Relaxed structures: Ti2W2N3

In Ti2W2N3, one N atom in 15 (next to 4 Ti and 2 W) was replaced by C or P. All runs used one cell of 35 atoms, in which the atoms and the lattice relaxed.

Ti2W2N3 (I4/mmm), relaxed in HSE06:
{"group": "I4/mmm", "cell": {"a": 4.218, "c": 8.264}, "sites": [["N", "2a", 0, 0, 0], ["N", "4d", 0, 0.5, 0.25], ["Ti", "4e", 0, 0, 0.2582], ["W", "4c", 0, 0.5, 0]]}

Ti2W2N3 (I4/mmm), relaxed in HISS:
{"group": "I4/mmm", "cell": {"a": 4.206, "c": 8.231}, "sites": [["N", "2a", 0, 0, 0], ["N", "4d", 0, 0.5, 0.25], ["Ti", "4e", 0, 0, 0.2624], ["W", "4c", 0, 0.5, 0]]}

C substituting for N (next to 4 Ti and 2 W) in Ti2W2N3 (I4/mmm), 1 in 15, relaxed in r2SCAN:
{"group": "I-4", "cell": {"a": 9.491, "c": 8.32}, "sites": [["C", "2b", 0, 0, 0.5], ["N", "2a", 0, 0, 0], ["N", "2d", 0, 0.5, 0.75], ["N", "8g", 0.0994, 0.3001, 0.0001], ["N", "8g", 0.1004, 0.3009, 0.5001], ["N", "8g", 0.1006, 0.7996, 0.2492], ["Ti", "4f", 0, 0.5, 0.0084], ["Ti", "8g", 0.0995, 0.8017, 0.9915], ["Ti", "8g", 0.1004, 0.7998, 0.5052], ["W", "4e", 0, 0, 0.2556], ["W", "8g", 0.0994, 0.2998, 0.2502], ["W", "8g", 0.0998, 0.3, 0.7499]]}

C substituting for N (next to 4 Ti and 2 W) in Ti2W2N3 (I4/mmm), 1 in 15, relaxed in PBEsol:
{"group": "I-4", "cell": {"a": 9.433, "c": 8.291}, "sites": [["C", "2b", 0, 0, 0.5], ["N", "2a", 0, 0, 0], ["N", "2d", 0, 0.5, 0.75], ["N", "8g", 0.0994, 0.3, 0], ["N", "8g", 0.1004, 0.3007, 0.5001], ["N", "8g", 0.1004, 0.7998, 0.2495], ["Ti", "4f", 0, 0.5, 0.0041], ["Ti", "8g", 0.0997, 0.8014, 0.996], ["Ti", "8g", 0.1003, 0.7999, 0.5019], ["W", "4e", 0, 0, 0.254], ["W", "8g", 0.0997, 0.3, 0.2501], ["W", "8g", 0.0998, 0.3001, 0.7501]]}

C substituting for N (next to 4 Ti and 2 W) in Ti2W2N3 (I4/mmm), 1 in 15, relaxed in HSE06:
{"group": "I-4", "cell": {"a": 9.44, "c": 8.282}, "sites": [["C", "2b", 0, 0, 0.5], ["N", "2a", 0, 0, 0], ["N", "2d", 0, 0.5, 0.75], ["N", "8g", 0.0995, 0.3003, 0.0002], ["N", "8g", 0.1004, 0.301, 0.5002], ["N", "8g", 0.1007, 0.7996, 0.2494], ["Ti", "4f", 0, 0.5, 0.0082], ["Ti", "8g", 0.0994, 0.8019, 0.9923], ["Ti", "8g", 0.1005, 0.7999, 0.5048], ["W", "4e", 0, 0, 0.2558], ["W", "8g", 0.0992, 0.3, 0.2503], ["W", "8g", 0.0996, 0.3, 0.75]]}

P substituting for N (next to 4 Ti and 2 W) in Ti2W2N3 (I4/mmm), 1 in 15, relaxed in r2SCAN:
{"group": "I-4", "cell": {"a": 9.567, "c": 8.422}, "sites": [["N", "2a", 0, 0, 0], ["N", "2d", 0, 0.5, 0.75], ["N", "8g", 0.0938, 0.2966, 0.9988], ["N", "8g", 0.0999, 0.3003, 0.5003], ["N", "8g", 0.102, 0.7986, 0.2449], ["P", "2b", 0, 0, 0.5], ["Ti", "4f", 0, 0.5, 0.0078], ["Ti", "8g", 0.1011, 0.7967, 0.9923], ["Ti", "8g", 0.1066, 0.7835, 0.4999], ["W", "4e", 0, 0, 0.234], ["W", "8g", 0.0983, 0.3001, 0.7487], ["W", "8g", 0.0986, 0.3003, 0.2513]]}

P substituting for N (next to 4 Ti and 2 W) in Ti2W2N3 (I4/mmm), 1 in 15, relaxed in PBEsol:
{"group": "I-4", "cell": {"a": 9.507, "c": 8.395}, "sites": [["N", "2a", 0, 0, 0], ["N", "2d", 0, 0.5, 0.75], ["N", "8g", 0.093, 0.2965, 0.9989], ["N", "8g", 0.0997, 0.2999, 0.5001], ["N", "8g", 0.1016, 0.7989, 0.2454], ["P", "2b", 0, 0, 0.5], ["Ti", "4f", 0, 0.5, 0.0033], ["Ti", "8g", 0.1018, 0.7968, 0.9962], ["Ti", "8g", 0.1072, 0.7832, 0.4966], ["W", "4e", 0, 0, 0.2335], ["W", "8g", 0.0978, 0.2999, 0.7487], ["W", "8g", 0.099, 0.2998, 0.251]]}

P substituting for N (next to 4 Ti and 2 W) in Ti2W2N3 (I4/mmm), 1 in 15, relaxed in HSE06:
{"group": "I-4", "cell": {"a": 9.514, "c": 8.385}, "sites": [["N", "2a", 0, 0, 0], ["N", "2d", 0, 0.5, 0.75], ["N", "8g", 0.0941, 0.2961, 0.9986], ["N", "8g", 0.1001, 0.3, 0.5005], ["N", "8g", 0.1018, 0.7985, 0.2455], ["P", "2b", 0, 0, 0.5], ["Ti", "4f", 0, 0.5, 0.0076], ["Ti", "8g", 0.1008, 0.796, 0.9934], ["Ti", "8g", 0.106, 0.783, 0.5], ["W", "4e", 0, 0, 0.2333], ["W", "8g", 0.0984, 0.2999, 0.7484], ["W", "8g", 0.0988, 0.2999, 0.2515]]}

P substituting for N (next to 4 Ti and 2 W) in Ti2W2N3 (I4/mmm), 1 in 15, relaxed in HISS:
{"group": "I-4", "cell": {"a": 9.485, "c": 8.347}, "sites": [["N", "2a", 0, 0, 0], ["N", "2d", 0, 0.5, 0.75], ["N", "8g", 0.0948, 0.2966, 0.9991], ["N", "8g", 0.1001, 0.3007, 0.501], ["N", "8g", 0.1022, 0.798, 0.2458], ["P", "2b", 0, 0, 0.5], ["Ti", "4f", 0, 0.5, 0.0133], ["Ti", "8g", 0.1006, 0.7967, 0.9894], ["Ti", "8g", 0.1058, 0.7844, 0.5055], ["W", "4e", 0, 0, 0.2334], ["W", "8g", 0.0979, 0.3005, 0.2519], ["W", "8g", 0.0992, 0.3001, 0.7487]]}
